Crystal record: Cs2SiS4 (C2/m)

This crystal was derived from Cs2SiSe4 (C2/m) by replacing Se by S.

GPAW relaxed the cell in PBEsol, with GPAW's PBE PAW data sets, plane waves to 450 eV, Gaussian smearing of 0.02 eV. That geometry also served for the hybrid r2SCAN0 (VASP). A copy was also relaxed with the machine-learned potential PET-MAD-S 1.6.

Computing times, on virtual CPUs of a shared server
Method | k-points | One run
PBEsol (GPAW) | 4×4×3 | 2.7 min on 4 CPUs
r2SCAN0 (VASP) | 2×2×2 | not given
PET-MAD-S 1.6 | n/a | under 1 s on 1 CPU
One run is the wall time to compute the 14-atom cell from scratch, at fixed geometry with those k-points, plus any analysis of its bands, orbitals and charges, which differs between methods.

The formation energy's elemental references include the S8 molecule.

The crystal is monoclinic (C2/m). Its primitive cell in POSCAR format:
Cs2SiS4
1.0
7.2588 -3.6352 -0.0679
7.2588 3.6352 -0.0679
-5.1779 0 8.2166
Si S Cs
2 8 4
Direct
0.8461 0.8461 0.3003
0.1539 0.1539 0.6997
0.3083 0.3083 0.7337
0.6789 0.156 0.4642
0.6917 0.6918 0.2663
0.844 0.321 0.5358
0.8757 0.8757 0.1151
0.1243 0.1243 0.8849
0.3211 0.844 0.5358
0.156 0.679 0.4642
0.5857 0.5856 0.8497
0.1635 0.1635 0.2894
0.4143 0.4144 0.1503
0.8365 0.8365 0.7106

At 0 K, PET-MAD-S 1.6 finds no imaginary vibration in a supercell of 56 atoms.

Band gap (eV): PBEsol gives 2.58, r2SCAN0 gives 4.76
Formation energy (eV/atom): PBEsol gives −1.037, PET-MAD-S 1.6 gives −1.196
Volume per atom (Å³): PBEsol gives 30.79, PET-MAD-S 1.6 gives 32.16
Bulk modulus (GPa): PET-MAD-S 1.6 gives 15
Harmonic-mean electron mass (m_e): PBEsol gives 3.131

In PBEsol the gap is direct; the valence edge is mainly S p; the conduction edge is mainly S p.